Relaxed structures: Hg2Zn3SeTe4

Films of Hg2Zn3SeTe4 with (11-20) faces were cut to different thicknesses. Each has the bulk's composition, and bare surfaces. Indices refer to the conventional cell of the ordered crystal (R3m). The in-plane lattice was held at the bulk's, and all atoms relaxed.

Hg2Zn3SeTe4 (R3m), relaxed in HSE06:
{"group": "R3m", "cell": {"a": 4.409, "c": 53.936}, "sites": [["Hg", "3a", 0, 0, 0.1032], ["Hg", "3a", 0, 0, 0.2983], ["Se", "3a", 0, 0, 0.4531], ["Te", "3a", 0, 0, 0.0508], ["Te", "3a", 0, 0, 0.2463], ["Te", "3a", 0, 0, 0.6527], ["Te", "3a", 0, 0, 0.8479], ["Zn", "3a", 0, 0, 0.4987], ["Zn", "3a", 0, 0, 0.7019], ["Zn", "3a", 0, 0, 0.8972]]}

Hg2Zn3SeTe4 (R3m), relaxed in PBEsol:
{"group": "R3m", "cell": {"a": 4.36, "c": 53.402}, "sites": [["Hg", "3a", 0, 0, 0.702], ["Hg", "3a", 0, 0, 0.8967], ["Se", "3a", 0, 0, 0.5467], ["Te", "3a", 0, 0, 0.1522], ["Te", "3a", 0, 0, 0.3471], ["Te", "3a", 0, 0, 0.754], ["Te", "3a", 0, 0, 0.9492], ["Zn", "3a", 0, 0, 0.103], ["Zn", "3a", 0, 0, 0.298], ["Zn", "3a", 0, 0, 0.5011]]}

Hg2Zn3SeTe4 (R3m), relaxed in r2SCAN:
{"group": "R3m", "cell": {"a": 4.394, "c": 53.867}, "sites": [["Hg", "3a", 0, 0, 0.1032], ["Hg", "3a", 0, 0, 0.298], ["Se", "3a", 0, 0, 0.4535], ["Te", "3a", 0, 0, 0.0508], ["Te", "3a", 0, 0, 0.246], ["Te", "3a", 0, 0, 0.653], ["Te", "3a", 0, 0, 0.8478], ["Zn", "3a", 0, 0, 0.4989], ["Zn", "3a", 0, 0, 0.7019], ["Zn", "3a", 0, 0, 0.897]]}

The (11-20) surface of Hg2Zn3SeTe4 (R3m), 4.4 Å film, relaxed in HSE06:
20
Lattice="18.1577 -0.0035 0 -1.0694 7.5623 0 0 0 15.1799" pbc="T T F"
Te -0.268 6.559 6.091
Te 4.242 2.146 6.299
Te 14.844 3.493 6.306
Te 7.397 5.124 6.322
Se 11.444 0.493 6.351
Hg 1.731 1.371 7.225
Hg 12.33 2.799 7.246
Zn 15.627 5.838 7.182
Zn 8.227 7.427 7.248
Zn 5.062 4.436 7.27
Zn 5.597 0.655 7.91
Zn 8.761 3.645 7.932
Hg 11.796 6.581 7.934
Zn 16.162 2.057 7.998
Hg 1.196 5.152 7.955
Se 10.909 4.274 8.829
Te 7.932 1.343 8.858
Te 3.708 5.927 8.881
Te 14.309 7.274 8.874
Te 0.266 2.777 9.088

The (11-20) surface of Hg2Zn3SeTe4 (R3m), 4.4 Å film, relaxed in PBEsol:
20
Lattice="17.9777 0 0 -1.0573 7.477 0 0 0 15.1799" pbc="T T F"
Te -0.275 6.477 6.086
Se 11.316 0.486 6.328
Te 4.21 2.135 6.302
Te 14.699 3.466 6.31
Te 7.33 5.062 6.324
Hg 1.718 1.35 7.232
Zn 15.475 5.78 7.195
Hg 12.201 2.769 7.256
Zn 5.023 4.392 7.286
Zn 8.148 7.339 7.253
Zn 5.551 0.654 7.894
Zn 8.676 3.6 7.927
Hg 1.189 5.088 7.948
Hg 11.672 6.507 7.924
Zn 16.003 2.041 7.985
Te 7.858 1.324 8.856
Se 10.788 4.224 8.852
Te 3.682 5.873 8.878
Te 14.17 7.205 8.869
Te 0.254 2.738 9.094

The (11-20) surface of Hg2Zn3SeTe4 (R3m), 4.4 Å film, relaxed in r2SCAN:
20
Lattice="18.1335 0.0021 0 -1.0656 7.5357 0 0 0 15.1799" pbc="T T F"
Te -0.284 6.538 6.07
Se 11.406 0.494 6.33
Te 4.245 2.152 6.311
Te 14.833 3.486 6.318
Te 7.394 5.102 6.334
Hg 1.728 1.365 7.241
Zn 15.615 5.822 7.181
Zn 8.222 7.395 7.248
Hg 12.312 2.793 7.262
Zn 5.069 4.426 7.281
Zn 5.601 0.658 7.899
Zn 8.755 3.627 7.932
Hg 1.195 5.133 7.939
Hg 11.779 6.56 7.918
Zn 16.147 2.054 7.999
Te 7.926 1.334 8.846
Se 10.874 4.262 8.85
Te 3.712 5.919 8.868
Te 14.3 7.254 8.862
Te 0.249 2.77 9.109

The (11-20) surface of Hg2Zn3SeTe4 (R3m), 6.5 Å film, relaxed in HSE06:
30
Lattice="18.1577 -0.0035 0 -1.0694 7.5623 0 0 0 17.3598" pbc="T T F"
Te -0.15 6.373 6.141
Te 4.477 1.981 6.35
Se 11.566 0.344 6.363
Te 14.937 3.419 6.355
Te 7.542 4.966 6.373
Hg 1.85 1.324 6.823
Hg 12.329 2.767 6.942
Zn 5.085 4.427 7.013
Zn 15.588 5.871 6.951
Zn 8.239 7.389 6.981
Zn 5.318 0.971 8.68
Te 7.985 1.31 8.68
Zn 15.813 2.436 8.68
Te 0.309 2.735 8.68
Zn 8.479 3.981 8.68
Se 10.95 4.241 8.68
Hg 0.772 5.54 8.68
Te 3.681 5.882 8.68
Hg 11.407 6.921 8.68
Te 14.265 7.32 8.68
Zn 5.085 4.427 10.347
Hg 12.329 2.767 10.418
Zn 15.588 5.871 10.409
Zn 8.239 7.389 10.379
Hg 1.85 1.324 10.537
Se 11.566 0.344 10.997
Te 4.477 1.981 11.01
Te 14.937 3.419 11.005
Te 7.542 4.966 10.987
Te -0.15 6.373 11.219

The (11-20) surface of Hg2Zn3SeTe4 (R3m), 6.5 Å film, relaxed in PBEsol:
30
Lattice="17.9777 0 0 -1.0573 7.477 0 0 0 17.3598" pbc="T T F"
Te -0.159 6.289 6.145
Se 11.448 0.329 6.355
Te 4.458 1.961 6.371
Te 14.805 3.384 6.376
Te 7.467 4.906 6.392
Hg 1.848 1.295 6.865
Hg 12.212 2.731 6.985
Zn 15.442 5.805 7.006
Zn 8.171 7.295 7.032
Zn 5.044 4.375 7.075
Zn 5.269 0.975 8.68
Te 7.904 1.307 8.68
Zn 15.648 2.423 8.68
Te 0.292 2.709 8.68
Zn 8.371 3.945 8.68
Se 10.814 4.205 8.68
Hg 0.748 5.496 8.68
Te 3.631 5.841 8.68
Hg 11.27 6.863 8.68
Te 14.11 7.26 8.68
Zn 5.044 4.375 10.285
Zn 8.171 7.295 10.328
Hg 12.212 2.731 10.375
Zn 15.442 5.805 10.354
Hg 1.848 1.295 10.495
Se 11.448 0.329 11.005
Te 4.458 1.961 10.988
Te 14.805 3.384 10.984
Te 7.467 4.906 10.968
Te -0.159 6.289 11.215

The (11-20) surface of Hg2Zn3SeTe4 (R3m), 6.5 Å film, relaxed in r2SCAN:
30
Lattice="18.1335 0.0021 0 -1.0656 7.5357 0 0 0 17.3598" pbc="T T F"
Te -0.169 6.353 6.122
Se 11.533 0.338 6.343
Te 4.499 1.978 6.363
Te 14.93 3.412 6.367
Te 7.529 4.951 6.384
Hg 1.87 1.317 6.845
Hg 12.32 2.755 6.962
Zn 15.575 5.85 6.978
Zn 8.239 7.354 7.007
Zn 5.092 4.409 7.052
Zn 5.329 0.963 8.68
Te 7.984 1.307 8.68
Zn 15.796 2.428 8.68
Te 0.297 2.733 8.68
Zn 8.458 3.971 8.68
Se 10.91 4.234 8.68
Hg 0.729 5.558 8.68
Te 3.672 5.867 8.68
Hg 11.365 6.92 8.68
Te 14.244 7.301 8.68
Zn 5.092 4.409 10.308
Hg 12.32 2.755 10.398
Zn 15.575 5.85 10.382
Zn 8.239 7.354 10.353
Hg 1.87 1.317 10.515
Se 11.533 0.338 11.016
Te 4.499 1.978 10.997
Te 14.93 3.412 10.993
Te 7.529 4.951 10.976
Te -0.169 6.353 11.238

The (11-20) surface of Hg2Zn3SeTe4 (R3m), 8.7 Å film, relaxed in HSE06:
40
Lattice="18.1577 -0.0035 0 -1.0694 7.5623 0 0 0 19.5397" pbc="T T F"
Te -0.183 6.423 5.97
Se 11.513 0.435 6.313
Te 4.453 1.974 6.313
Te 14.905 3.397 6.327
Te 7.567 4.984 6.328
Hg 1.841 1.291 6.922
Zn 15.657 5.807 6.999
Hg 12.33 2.79 7.135
Zn 5.158 4.369 7.086
Zn 8.251 7.377 7.091
Hg 0.987 5.366 8.265
Hg 11.579 6.739 8.299
Zn 15.88 2.335 8.527
Zn 8.552 3.923 8.533
Zn 5.35 0.909 8.552
Te 3.764 5.827 8.734
Te 14.335 7.243 8.732
Te 7.996 1.286 8.775
Te 0.35 2.682 8.796
Se 10.984 4.214 8.853
Se 11.519 0.433 10.687
Te -0.185 6.463 10.744
Te 4.298 2.046 10.806
Te 14.87 3.462 10.808
Te 7.461 5.068 10.765
Zn 9.086 0.142 11.007
Zn 4.815 4.69 10.988
Zn 15.346 6.117 11.012
Hg 12.113 2.958 11.24
Hg 1.522 1.584 11.275
Zn 8.786 3.596 12.449
Hg 11.796 6.572 12.405
Zn 5.693 0.587 12.454
Zn 16.192 2.026 12.54
Hg 1.307 5.072 12.618
Te 8.101 1.203 13.211
Se 10.979 4.216 13.227
Te 3.918 5.755 13.227
Te 14.371 7.178 13.213
Te 0.352 2.642 13.569

The (11-20) surface of Hg2Zn3SeTe4 (R3m), 8.7 Å film, relaxed in PBEsol:
40
Lattice="17.9777 0 0 -1.0573 7.477 0 0 0 19.5397" pbc="T T F"
Te -0.197 6.349 5.977
Se 11.393 0.415 6.32
Te 4.43 1.95 6.354
Te 14.779 3.361 6.364
Te 7.503 4.917 6.364
Hg 1.835 1.261 6.975
Zn 5.125 4.312 7.149
Zn 15.512 5.745 7.052
Zn 8.182 7.282 7.143
Hg 12.219 2.744 7.174
Hg 0.967 5.326 8.275
Hg 11.442 6.698 8.36
Zn 5.295 0.905 8.581
Zn 15.718 2.322 8.557
Zn 8.452 3.875 8.56
Te 3.727 5.773 8.75
Te 14.194 7.178 8.75
Te 7.913 1.272 8.792
Te 0.338 2.657 8.823
Se 10.86 4.165 8.872
Se 11.389 0.427 10.668
Te 7.385 5.011 10.748
Te -0.191 6.396 10.717
Te 4.256 2.034 10.79
Te 14.722 3.44 10.79
Zn 8.98 0.137 10.98
Zn 4.766 4.644 10.959
Zn 15.189 6.061 10.982
Hg 11.97 2.96 11.18
Hg 1.496 1.588 11.265
Zn 5.654 0.574 12.39
Zn 8.711 3.543 12.396
Hg 11.691 6.482 12.365
Zn 16.041 2.007 12.488
Hg 1.307 4.999 12.565
Te 8.031 1.179 13.176
Se 10.864 4.154 13.219
Te 3.902 5.688 13.186
Te 14.25 7.1 13.176
Te 0.332 2.611 13.563

The (11-20) surface of Hg2Zn3SeTe4 (R3m), 8.7 Å film, relaxed in r2SCAN:
40
Lattice="18.1335 0.0021 0 -1.0656 7.5357 0 0 0 19.5397" pbc="T T F"
Te -0.208 6.415 5.939
Se 11.469 0.451 6.289
Te 4.46 1.973 6.337
Te 7.566 4.968 6.35
Te 14.897 3.388 6.353
Hg 1.845 1.283 6.963
Zn 15.65 5.787 7.019
Zn 5.174 4.349 7.119
Zn 8.248 7.349 7.113
Hg 12.319 2.786 7.184
Hg 0.995 5.335 8.207
Hg 11.563 6.701 8.244
Zn 15.859 2.333 8.547
Zn 5.348 0.91 8.566
Zn 8.536 3.915 8.551
Te 3.768 5.812 8.733
Te 14.318 7.223 8.726
Te 7.984 1.287 8.774
Te 0.337 2.674 8.833
Se 10.95 4.206 8.893
Se 11.483 0.438 10.646
Te -0.195 6.441 10.707
Te 4.301 2.044 10.807
Te 14.851 3.455 10.814
Te 7.451 5.055 10.766
Zn 9.069 0.147 10.988
Zn 4.815 4.678 10.974
Zn 15.326 6.1 10.993
Hg 1.527 1.567 11.333
Hg 12.096 2.933 11.295
Zn 5.707 0.581 12.421
Zn 8.781 3.581 12.427
Hg 11.786 6.554 12.356
Zn 16.183 2.02 12.521
Hg 1.312 5.051 12.576
Te 8.099 1.2 13.19
Te 3.927 5.74 13.203
Te 14.364 7.156 13.187
Se 10.937 4.219 13.251
Te 0.325 2.647 13.601
